Crystal record: Co2CuAs (Pnma)

The starting structure is that of MgNi2P (Pnma), with Ni replaced by Co, Mg replaced by Cu, and P replaced by As.

VASP relaxed the atoms and the lattice in PBE, with PBE PAW potentials (Co, Cu, As), a 520 eV cutoff, Gaussian smearing of 0.1 eV and 4×4×6 k-points along the computed cell's own vectors. The spins are collinear and spin–orbit coupling is left out, so no moment has an orbital part. An atom's moment is the part within a sphere round it, so the atoms' moments needn't add up to the cell's. In a test, such moments on V to Ni lay typically 0.2 to 0.4 μB from measured ordered moments. In a test, a search of spin orders like the one below ended with antiparallel spins for three in four known antiferromagnets, and with parallel ones for seven in eight ferromagnets.

Computing times, on virtual CPUs of a shared Intel Xeon server
Method | k-points | Work | Runs | Total CPU time
PBE (VASP) | 4×4×6 | 1 cell of 16 atoms, relaxed | 9 | 3.9 h
A total includes any relaxation, mostly from another method's geometry, and further runs for band edges, spin states, other properties or references, whose cells and meshes can differ.

The PBE formation energy is against the pure elements, each relaxed by the same method, and has no fitted corrections. In a test on known compounds, such values lay typically 0.05 eV per atom from measured enthalpies, and over 0.18 in one case of ten.

Property | Method and value
Net spin moment of the 16-atom cell | PBE gives 0.00 μB
Formation energy | PBE gives 0.101 eV/atom
Volume | PBE gives 12.77 Å³ per atom

In PBE the state given has antiparallel spins that cancel, and no gap or one of under 0.1 eV. Its spins started with sizes of 2.5 μB on Co. The crystal was first relaxed from a start with parallel spins, and two other patterns of signs were then tried at that geometry. The lower lay 9 meV per atom of Co below the first state, so it was relaxed in its turn and is the one given. The first had parallel spins, with a net moment of 6.57 μB for this cell. So small a difference leaves the true order open. The relaxation kept the symmetry of the atoms and their starting spins. Any distortions of under 0.02 Å were then averaged out.

As the formation energy is positive, the crystal is unstable against its elements in this method.

The crystal is orthorhombic (Pnma). Its 16-atom cell in fractional coordinates:
a, b, c = 6.603, 6.774, 4.57 Å; α, β, γ = 90°, 90°, 90°
Co 0.6833 0.9429 0.5944
Co 0.6833 0.5571 0.5944
Co 0.1833 0.9429 0.9056
Co 0.3167 0.0571 0.4056
Co 0.8167 0.0571 0.0944
Co 0.3167 0.4429 0.4056
Co 0.1833 0.5571 0.9056
Co 0.8167 0.4429 0.0944
Cu 0.5306 0.75 0.1067
Cu 0.9694 0.25 0.6067
Cu 0.4694 0.25 0.8933
Cu 0.0306 0.75 0.3933
As 0.1134 0.25 0.1006
As 0.6134 0.25 0.3994
As 0.8866 0.75 0.8994
As 0.3866 0.75 0.6006

Spin moments in μB, in the same order of atoms:
PBE: 0.92 0.92 −0.92 −0.92 0.92 −0.92 −0.92 0.92 0.00 0.00 0.00 0.00 0.01 −0.01 −0.01 0.01